Tetragonal ScTaPd from first principles

This crystal was derived from ScTaCu (I4mm; itself made from CuZr2 by substitution) by replacing Cu by Pd.

How was it computed?
PBEsol: plane-wave DFT (VASP), gave the structure
MACE-MPA-0: machine-learned potential, relaxed for itself

Computing times, on virtual CPUs of a shared server
Method | k-points | One run
PBEsol (VASP) | 12×12×12 | 1.8 min on 1 CPU
SCAN (VASP) | 12×12×12 | 12 min on 1 CPU
MACE-MPA-0 | n/a | under 1 s on 1 CPU
One run is the wall time to compute the 3-atom cell from scratch, at fixed geometry with those k-points, plus any analysis of its bands, orbitals and charges, which differs between methods.

The density of states is a broadened average over interpolated bands, and can be 20% or more from the value at the Fermi level itself. The Fermi velocity is from interpolated bands, which at times puts it 10 to 20% too low.

Where are the atoms?
The crystal is tetragonal (I4mm). Its primitive cell in extended XYZ format, in Å:
3
Lattice="2.1125 0 2.1125 2.1125 0 -2.1125 0 5.9073 2.1125" pbc="T T T"
Sc 2.113 1.914 0
Pd 2.113 5.867 0
Ta 2.113 4.034 2.113

What is known of its stability?
At 0 K, MACE-MPA-0 finds no imaginary vibration in a supercell of 12 atoms.

What does the calculation predict?
Property | Method and value
Formation energy (eV/atom) | PBEsol gives −0.305, MACE-MPA-0 gives −0.318
Volume per atom (Å³) | PBEsol gives 17.58, MACE-MPA-0 gives 18.47
Bulk modulus (GPa) | MACE-MPA-0 gives 123
Density of states at E_F (states/eV per atom) | PBEsol gives 0.71
Mean Fermi velocity (10⁵ m/s) | PBEsol gives 2.7

It has no band gap in PBEsol, and the states at the Fermi level are mainly Ta d, Pd d and Sc d.